Relaxed structures: BaScIr6Si4

Hydrostatic pressure was applied to BaScIr6Si4. The atoms and the lattice relaxed at each pressure.

BaScIr6Si4 (P6/mmm), at 3 GPa, relaxed in PBEsol (VASP):
{"group": "P6/mmm", "cell": {"a": 5.552, "c": 7.283}, "sites": [["Ba", "1b", 0, 0, 0.5], ["Ir", "6i", 0, 0.5, 0.2431], ["Sc", "1a", 0, 0, 0], ["Si", "2c", "1/3", "2/3", 0], ["Si", "2d", "1/3", "2/3", 0.5]]}

BaScIr6Si4 (P6/mmm), at 6 GPa, relaxed in PBEsol (VASP):
{"group": "P6/mmm", "cell": {"a": 5.523, "c": 7.261}, "sites": [["Ba", "1b", 0, 0, 0.5], ["Ir", "6i", 0, 0.5, 0.2432], ["Sc", "1a", 0, 0, 0], ["Si", "2c", "1/3", "2/3", 0], ["Si", "2d", "1/3", "2/3", 0.5]]}

BaScIr6Si4 (P6/mmm), at 12 GPa, relaxed in PBEsol (VASP):
{"group": "P6/mmm", "cell": {"a": 5.47, "c": 7.221}, "sites": [["Ba", "1b", 0, 0, 0.5], ["Ir", "6i", 0, 0.5, 0.2435], ["Sc", "1a", 0, 0, 0], ["Si", "2c", "1/3", "2/3", 0], ["Si", "2d", "1/3", "2/3", 0.5]]}
